Relaxed structures: Zr2CSi

Hydrostatic pressure was applied to Zr2CSi. The atoms and the lattice relaxed at each pressure.

Zr2CSi (Pmmn), unstable to distortion according to a learned potential, relaxed in PBE (GPAW):
{"group": "Pmmn", "origin": 2, "cell": {"a": 3.304, "b": 5.155, "c": 7.611}, "sites": [["C", "2b", 0.25, 0.75, 0.1142], ["Si", "2b", 0.25, 0.75, 0.6189], ["Zr", "2a", 0.25, 0.25, 0.0943], ["Zr", "2a", 0.25, 0.25, 0.6741]]}

Zr2CSi (Pmmn), at 1.5 GPa, relaxed in r2SCAN (VASP):
{"group": "Pmmn", "origin": 2, "cell": {"a": 3.319, "b": 5.147, "c": 7.547}, "sites": [["C", "2b", 0.25, 0.75, 0.1151], ["Si", "2b", 0.25, 0.75, 0.6205], ["Zr", "2a", 0.25, 0.25, 0.0948], ["Zr", "2a", 0.25, 0.25, 0.6703]]}

Zr2CSi (Pmmn), at 1.5 GPa, relaxed in PBE (GPAW):
{"group": "Pmmn", "origin": 2, "cell": {"a": 3.295, "b": 5.134, "c": 7.585}, "sites": [["C", "2b", 0.25, 0.75, 0.1144], ["Si", "2b", 0.25, 0.75, 0.6188], ["Zr", "2a", 0.25, 0.25, 0.0947], ["Zr", "2a", 0.25, 0.25, 0.6735]]}

Zr2CSi (Pmmn), at 3 GPa, relaxed in r2SCAN (VASP):
{"group": "Pmmn", "origin": 2, "cell": {"a": 3.31, "b": 5.128, "c": 7.525}, "sites": [["C", "2b", 0.25, 0.75, 0.1152], ["Si", "2b", 0.25, 0.75, 0.6203], ["Zr", "2a", 0.25, 0.25, 0.0951], ["Zr", "2a", 0.25, 0.25, 0.6699]]}

Zr2CSi (Pmmn), at 3 GPa, relaxed in PBE (GPAW):
{"group": "Pmmn", "origin": 2, "cell": {"a": 3.286, "b": 5.114, "c": 7.561}, "sites": [["C", "2b", 0.25, 0.75, 0.1145], ["Si", "2b", 0.25, 0.75, 0.6186], ["Zr", "2a", 0.25, 0.25, 0.095], ["Zr", "2a", 0.25, 0.25, 0.673]]}

Zr2CSi (Pmmn), at 4.5 GPa, relaxed in r2SCAN (VASP):
{"group": "Pmmn", "origin": 2, "cell": {"a": 3.301, "b": 5.109, "c": 7.503}, "sites": [["C", "2b", 0.25, 0.75, 0.1153], ["Si", "2b", 0.25, 0.75, 0.6202], ["Zr", "2a", 0.25, 0.25, 0.0954], ["Zr", "2a", 0.25, 0.25, 0.6695]]}

Zr2CSi (Pmmn), at 4.5 GPa, relaxed in PBE (GPAW):
{"group": "Pmmn", "origin": 2, "cell": {"a": 3.277, "b": 5.095, "c": 7.538}, "sites": [["C", "2b", 0.25, 0.75, 0.1146], ["Si", "2b", 0.25, 0.75, 0.6185], ["Zr", "2a", 0.25, 0.25, 0.0953], ["Zr", "2a", 0.25, 0.25, 0.6726]]}
